Relaxed structures: K2NaFeO3

In K2NaFeO3, one O atom in 12 (next to 1 Fe) was replaced by F or S. All runs used one cell of 28 atoms, in which the atoms and the lattice relaxed.

K2NaFeO3 (Cmme), spin-polarized, relaxed in HSE06:
{"group": "Cmme", "cell": {"a": 6.218, "b": 11.033, "c": 6.671}, "sites": [["Fe", "4g", 0, 0.25, 0.335], ["K", "4b", 0.25, 0, 0.5], ["K", "4g", 0, 0.25, 0.8442], ["Na", "4a", 0.25, 0, 0], ["O", "4f", 0.25, 0.25, 0.5], ["O", "8m", 0, 0.1079, 0.187]]}

K2NaFeO3 (Cmme), spin-polarized, relaxed in PBEsol:
{"group": "Cmme", "cell": {"a": 6.164, "b": 10.932, "c": 6.589}, "sites": [["Fe", "4g", 0, 0.25, 0.837], ["K", "4a", 0.25, 0, 0], ["K", "4g", 0, 0.25, 0.3439], ["Na", "4b", 0.25, 0, 0.5], ["O", "4e", 0.25, 0.25, 0], ["O", "8m", 0, 0.1066, 0.6883]]}

K2NaFeO3 (Cmme), spin-polarized, relaxed in r2SCAN:
{"group": "Cmme", "cell": {"a": 6.181, "b": 10.963, "c": 6.657}, "sites": [["Fe", "4g", 0, 0.25, 0.335], ["K", "4b", 0.25, 0, 0.5], ["K", "4g", 0, 0.25, 0.8433], ["Na", "4a", 0.25, 0, 0], ["O", "4f", 0.25, 0.25, 0.5], ["O", "8m", 0, 0.1066, 0.187]]}

K2NaFeO3 (Cmme), spin-polarized, relaxed in r2SCAN+rVV10:
{"group": "Cmme", "cell": {"a": 6.154, "b": 10.892, "c": 6.634}, "sites": [["Fe", "4g", 0, 0.25, 0.3344], ["K", "4b", 0.25, 0, 0.5], ["K", "4g", 0, 0.25, 0.8428], ["Na", "4a", 0.25, 0, 0], ["O", "4f", 0.25, 0.25, 0.5], ["O", "8m", 0, 0.1058, 0.1867]]}

F substituting for O (next to 1 Fe) in K2NaFeO3 (Cmme), 1 in 12, spin-polarized, relaxed in HSE06:
28
Lattice="6.2533 0 0 3.1266 5.5684 0.0379 0 0.0917 13.4621" pbc="T T T"
Fe 3.127 2.875 1.119
O 3.127 4.56 1.899
O 3.127 1.392 2.24
K 6.253 2.357 2.293
Na 4.784 5.429 3.27
Na 7.723 5.429 3.27
O 6.253 4.05 4.227
K 3.127 3.104 4.474
F 6.253 0.23 4.72
Fe 6.253 3.235 5.847
O 4.67 2.887 6.794
O 7.837 2.887 6.794
K 1.521 0.194 6.863
K 4.733 0.194 6.863
Fe 3.127 2.927 7.906
O 3.127 1.362 8.915
O 3.127 4.509 8.891
K 6.253 2.902 9.122
Na 1.568 0.123 10.129
Na 4.685 0.123 10.129
K 3.127 2.926 11.183
O 6.253 1.314 11.382
O 6.253 4.451 11.388
Fe 6.253 2.881 12.385
K 1.588 0.107 13.398
K 4.665 0.107 13.398
O 1.564 2.867 13.476
O 4.689 2.867 13.476

F substituting for O (next to 1 Fe) in K2NaFeO3 (Cmme), 1 in 12, spin-polarized, relaxed in PBEsol:
28
Lattice="6.1796 0 0 3.0898 5.5264 0.0521 0 0.1265 13.3174" pbc="T T T"
Fe 3.09 2.846 1.108
O 3.09 4.532 1.881
O 3.09 1.353 2.212
K 6.18 2.321 2.238
Na 4.721 5.373 3.264
Na 7.638 5.373 3.264
O 6.18 3.951 4.18
K 3.09 3.055 4.443
F 6.18 0.159 4.693
Fe 6.18 3.246 5.813
O 4.632 2.927 6.717
O 7.727 2.927 6.717
K 1.497 0.238 6.803
K 4.683 0.238 6.803
Fe 3.09 2.954 7.815
O 3.09 1.384 8.809
O 3.09 4.528 8.801
K 6.18 2.932 9.033
Na 1.55 0.164 10.018
Na 4.63 0.164 10.018
K 3.09 2.941 11.067
O 6.18 1.33 11.273
O 6.18 4.467 11.282
Fe 6.18 2.895 12.268
K 1.572 0.138 13.253
K 4.608 0.138 13.253
O 1.547 2.883 13.339
O 4.633 2.883 13.339

F substituting for O (next to 1 Fe) in K2NaFeO3 (Cmme), 1 in 12, spin-polarized, relaxed in r2SCAN:
28
Lattice="6.2085 0 0 3.1043 5.5355 0.0478 0 0.1153 13.4266" pbc="T T T"
O 1.554 2.762 0.023
O 4.654 2.762 0.023
Fe 3.104 2.859 1.129
O 3.104 4.549 1.906
O 3.104 1.362 2.239
K 6.209 2.273 2.274
Na 4.75 5.381 3.277
Na 7.667 5.381 3.277
O 6.209 3.968 4.189
K 3.104 3.075 4.469
F 6.209 0.198 4.709
Fe 6.209 3.243 5.834
O 4.645 2.914 6.776
O 7.772 2.914 6.776
K 1.503 0.227 6.852
K 4.705 0.227 6.852
Fe 3.104 2.946 7.89
O 3.104 1.374 8.892
O 3.104 4.528 8.88
K 6.209 2.918 9.097
Na 1.558 0.153 10.103
Na 4.651 0.153 10.103
K 3.104 2.942 11.166
O 6.209 1.319 11.358
O 6.209 4.462 11.363
Fe 6.209 2.889 12.36
K 1.583 0.13 13.365
K 4.625 0.13 13.365

F substituting for O (next to 1 Fe) in K2NaFeO3 (Cmme), 1 in 12, spin-polarized, relaxed in r2SCAN+rVV10:
28
Lattice="6.1821 0 0 3.091 5.4959 0.0316 0 0.0759 13.3674" pbc="T T T"
O 4.634 2.754 0.018
O 7.73 2.754 0.018
Fe 3.091 2.855 1.124
O 3.091 4.547 1.888
O 3.091 1.358 2.23
K 6.182 2.238 2.251
Na 4.731 5.35 3.256
Na 7.633 5.35 3.256
O 6.182 3.937 4.157
K 3.091 3.044 4.44
F 6.182 0.191 4.7
Fe 6.182 3.182 5.786
O 4.623 2.853 6.728
O 7.741 2.853 6.728
K 1.502 0.186 6.821
K 4.68 0.186 6.821
Fe 3.091 2.891 7.845
O 3.091 4.475 8.823
O 3.091 1.329 8.855
K 6.182 2.847 9.041
Na 1.554 0.118 10.058
Na 4.628 0.118 10.058
K 3.091 2.903 11.111
O 6.182 1.26 11.308
O 6.182 4.398 11.292
Fe 6.182 2.834 12.295
K 1.582 0.101 13.307
K 4.6 0.101 13.307

S substituting for O (next to 1 Fe) in K2NaFeO3 (Cmme), 1 in 12, spin-polarized, relaxed in HSE06:
28
Lattice="6.2583 0 0 3.1291 5.562 0.1401 0 0.3383 13.6978" pbc="T T T"
Fe 3.129 2.515 1.13
O 3.129 0.791 1.835
K 6.258 3.134 2.117
O 3.129 3.983 2.279
Na 4.724 5.402 3.429
Na 7.792 5.402 3.429
S 6.258 1.512 4.593
K 3.129 2.492 4.604
O 6.258 4.93 5.112
Fe 6.258 3.341 5.987
K 1.561 0.36 7.033
K 4.698 0.36 7.033
O 4.713 3.17 7.06
O 7.804 3.17 7.06
Fe 3.129 3.137 8.129
O 3.129 1.544 9.086
O 3.129 4.666 9.183
K 6.258 3.09 9.348
Na 1.567 0.293 10.3
Na 4.691 0.293 10.3
K 3.129 3.042 11.411
O 6.258 1.479 11.568
O 6.258 4.617 11.658
Fe 6.258 3.019 12.603
O 1.572 2.997 13.7
O 4.687 2.997 13.7
K 4.656 5.773 13.721
K 7.861 5.773 13.721

S substituting for O (next to 1 Fe) in K2NaFeO3 (Cmme), 1 in 12, spin-polarized, relaxed in PBEsol:
28
Lattice="6.1989 0 0 3.0994 5.4901 0.1477 0 0.3561 13.5646" pbc="T T T"
Fe 3.099 2.47 1.112
O 3.099 0.746 1.808
K 6.199 3.079 2.069
O 3.099 3.943 2.249
Na 4.671 5.332 3.419
Na 7.726 5.332 3.419
S 6.199 1.54 4.56
K 3.099 2.474 4.581
O 6.199 4.941 5.111
Fe 6.199 3.326 5.944
K 1.542 0.379 6.967
K 4.657 0.379 6.967
O 4.661 3.152 6.993
O 7.736 3.152 6.993
Fe 3.099 3.115 8.037
O 3.099 1.526 8.991
O 3.099 4.628 9.099
K 6.199 3.068 9.253
Na 1.553 0.302 10.199
Na 4.646 0.302 10.199
K 3.099 3.007 11.306
O 6.199 1.458 11.453
O 6.199 4.588 11.56
Fe 6.199 2.989 12.49
O 1.56 2.958 13.563
O 4.639 2.958 13.563
K 4.608 5.706 13.598
K 7.789 5.706 13.598

S substituting for O (next to 1 Fe) in K2NaFeO3 (Cmme), 1 in 12, spin-polarized, relaxed in r2SCAN:
28
Lattice="6.2265 0 0 3.1132 5.5146 0.1484 0 0.3568 13.6649" pbc="T T T"
Fe 3.113 2.478 1.138
O 3.113 0.747 1.833
K 6.226 3.157 2.096
O 3.113 3.958 2.277
Na 4.691 5.353 3.434
Na 7.762 5.353 3.434
S 6.226 1.53 4.571
K 3.113 2.464 4.616
O 6.226 4.946 5.121
Fe 6.226 3.335 5.967
K 1.55 0.376 7.022
K 4.677 0.376 7.022
O 4.686 3.16 7.042
O 7.767 3.16 7.042
Fe 3.113 3.123 8.109
O 3.113 1.525 9.063
O 3.113 4.646 9.174
K 6.226 3.092 9.32
Na 1.557 0.304 10.276
Na 4.67 0.304 10.276
K 3.113 3.012 11.395
O 6.226 1.473 11.531
O 6.226 4.613 11.643
Fe 6.226 3.007 12.577
O 1.566 2.977 13.671
O 4.661 2.977 13.671
K 4.624 5.734 13.697
K 7.829 5.734 13.697

S substituting for O (next to 1 Fe) in K2NaFeO3 (Cmme), 1 in 12, spin-polarized, relaxed in r2SCAN+rVV10:
28
Lattice="6.2004 0 0 3.1002 5.473 0.1544 0 0.3703 13.6143" pbc="T T T"
Fe 3.1 2.445 1.144
O 3.1 0.712 1.825
K 6.2 3.162 2.083
O 3.1 3.926 2.279
Na 4.665 5.309 3.43
Na 7.736 5.309 3.43
S 6.2 1.535 4.544
K 3.1 2.436 4.611
O 6.2 4.952 5.115
Fe 6.2 3.331 5.94
K 1.54 0.393 7.001
K 4.661 0.393 7.001
O 4.666 3.151 7.015
O 7.735 3.151 7.015
Fe 3.1 3.113 8.082
O 3.1 1.516 9.031
O 3.1 4.631 9.148
K 6.2 3.084 9.284
Na 1.55 0.313 10.239
Na 4.651 0.313 10.239
K 3.1 2.993 11.36
O 6.2 1.467 11.484
O 6.2 4.602 11.607
Fe 6.2 2.995 12.534
O 1.561 2.96 13.624
O 4.64 2.96 13.624
K 4.6 5.697 13.65
K 7.801 5.697 13.65
